Crystal record: Ru4GeSi (P-6m2)

This crystal was built from Pt4GeSi (P-6m2; itself made from Co2Ge by substitution) by replacing Pt by Ru.

Structure relaxed by PBEsol in the program Quantum ESPRESSO. Also run on that structure: r2SCAN (VASP). Relaxed separately: the machine-learned potential SevenNet-0 and PBE (VASP).

Computing times, on virtual CPUs of a shared server
Method | k-points | One run
PBEsol (Quantum ESPRESSO) | 10×10×6 | 2.2 min on 4 CPUs
PBE (VASP) | 10×10×6 | not given
r2SCAN (VASP) | 10×10×6 | not given
SevenNet-0 | n/a | under 1 s on 1 CPU
One run is the wall time to compute the 6-atom cell from scratch, at fixed geometry with those k-points, plus any analysis of its bands, orbitals and charges, which differs between methods.

A machine-learned potential finds that this structure, once disturbed, distorts and gains at least 196 meV per atom. The density of states is a broadened average over interpolated bands, and can be 20% or more from the value at the Fermi level itself. Bulk Ru4GeSi was computed with parallel spins. At its relaxed geometry under PBEsol, one antiparallel start ends within 15 meV per magnetic atom, so the true order is left open.

The crystal is hexagonal (P-6m2). Its primitive cell in POSCAR format:
Ru4GeSi
1.0
4.1983 0 0
-2.0992 3.6359 0
0 0 5.2484
Si Ge Ru
1 1 4
Direct
0.3333 0.6667 0.5
0 0 0
0.3333 0.6667 0
0.6667 0.3333 0.2538
0.6667 0.3333 0.7462
0 0 0.5

Property | PBEsol | SevenNet-0 | r2SCAN | PBE
Formation energy (eV/atom) | −0.046 | −0.211 | n/a | n/a
Spin moment per atom (μB) | 0.17 | n/a | 0.40 | 0.28
Volume per atom (Å³) | 13.35 | 13.85 | n/a | n/a
Density of states at E_F (states/eV per atom) | 1.36 | n/a | 0.90 | 1.30

It has no band gap in PBEsol, and the states at the Fermi level are mainly Ru d.

At 0 K, SevenNet-0 finds it unstable against strain.